Relaxed structures: Ba4HgCdSn2

Films of Ba4HgCdSn2 with (10-10) faces were cut to different thicknesses. Each has the bulk's composition, and bare surfaces. Indices refer to the conventional cell of the ordered crystal (R-3m). On the cubic axes of the simpler crystal in which Cd and Hg aren't told apart, (10-10) is of the type {211}. The in-plane lattice was held at the bulk's, and all atoms relaxed.

The (10-10) surface of Ba4HgCdSn2 (R-3m), 3.5 Å film, relaxed in PBE:
16
Lattice="6 0 0 0 29.4069 0 0 0 14.7321" pbc="T T F"
Ba 3 15.344 5.92
Ba 3 0.726 5.973
Sn 0 2.248 6.831
Sn 0 16.969 6.813
Ba 0 20.239 6.837
Ba 0 5.495 6.911
Cd 0 10.87 7.167
Hg 0 25.461 7.2
Hg 3 3.946 7.532
Cd 3 18.537 7.565
Ba 3 23.912 7.821
Ba 3 9.168 7.895
Sn 3 12.438 7.919
Sn 3 27.159 7.901
Ba 0 14.063 8.812
Ba 0 28.681 8.759

The (10-10) surface of Ba4HgCdSn2 (R-3m), 5.2 Å film, relaxed in PBE:
24
Lattice="6 0 0 0 29.4069 0 0 0 16.4641" pbc="T T F"
Ba 3 9.448 6.24
Ba 3 24.114 6.28
Ba 3 1.199 6.508
Hg 3 4.651 6.489
Cd 3 19.452 6.539
Ba 3 15.893 6.552
Ba 0 5.977 7.513
Ba 0 20.787 7.616
Sn 3 27.212 7.607
Sn 3 12.481 7.703
Cd 0 9.802 8.232
Sn 0 17.199 8.198
Hg 0 24.506 8.232
Sn 0 2.406 8.267
Sn 3 7.124 8.762
Ba 0 28.225 8.848
Sn 3 21.8 8.857
Ba 0 13.628 8.951
Cd 3 0.153 9.926
Ba 3 3.712 9.912
Hg 3 14.954 9.976
Ba 3 18.405 9.956
Ba 3 10.156 10.224
Ba 3 24.898 10.185

The (10-10) surface of Ba4HgCdSn2 (R-3m), 6.9 Å film, relaxed in PBE:
32
Lattice="6 0 0 0 29.4069 0 0 0 18.1962" pbc="T T F"
Ba 3 8.937 6.703
Cd 3 19.709 6.733
Ba 3 1.402 6.785
Hg 3 4.999 6.782
Ba 3 16.039 6.769
Ba 3 23.7 6.769
Sn 3 12.286 7.097
Sn 3 27.041 7.148
Ba 0 13.678 7.847
Ba 0 28.353 7.872
Ba 0 6.162 8.042
Ba 0 20.918 8.092
Sn 0 2.62 8.327
Cd 0 10.262 8.276
Sn 0 17.361 8.256
Hg 0 24.904 8.303
Sn 3 7.182 9.869
Hg 3 14.305 9.893
Sn 3 21.848 9.94
Cd 3 28.947 9.921
Ba 3 18.291 10.105
Ba 3 3.64 10.154
Ba 3 10.856 10.325
Ba 3 25.531 10.349
Sn 0 12.168 11.049
Sn 0 26.924 11.099
Hg 0 4.803 11.414
Ba 0 8.4 11.411
Ba 0 15.509 11.427
Ba 0 23.17 11.427
Ba 0 0.865 11.493
Cd 0 19.5 11.464

The (10-10) surface of Ba4HgCdSn2 (R-3m), 8.7 Å film, relaxed in PBE:
40
Lattice="6 0 0 0 29.4069 0 0 0 19.9283" pbc="T T F"
Ba 3 1.216 6.482
Ba 3 15.862 6.509
Hg 3 4.993 6.623
Cd 3 19.696 6.585
Ba 3 8.823 6.656
Ba 3 23.608 6.713
Sn 3 12.221 6.814
Sn 3 27.01 6.844
Cd 0 10.114 7.988
Sn 0 2.431 8.107
Sn 0 17.172 8.083
Hg 0 24.748 8.143
Ba 0 13.554 8.237
Ba 0 28.21 8.203
Ba 0 6.061 8.35
Ba 0 20.797 8.431
Ba 3 3.629 9.827
Ba 3 18.322 9.834
Sn 3 7.347 9.943
Cd 3 0 9.964
Hg 3 14.703 9.964
Sn 3 22.06 9.985
Ba 3 11.085 10.094
Ba 3 25.777 10.101
Ba 0 8.61 11.497
Ba 0 23.346 11.578
Ba 0 1.197 11.726
Ba 0 15.853 11.691
Hg 0 4.659 11.785
Sn 0 12.235 11.846
Sn 0 26.976 11.821
Cd 0 19.293 11.94
Sn 3 2.397 13.084
Sn 3 17.186 13.114
Ba 3 5.799 13.215
Cd 3 9.71 13.344
Ba 3 20.584 13.273
Hg 3 24.414 13.305
Ba 3 13.545 13.419
Ba 3 28.191 13.447
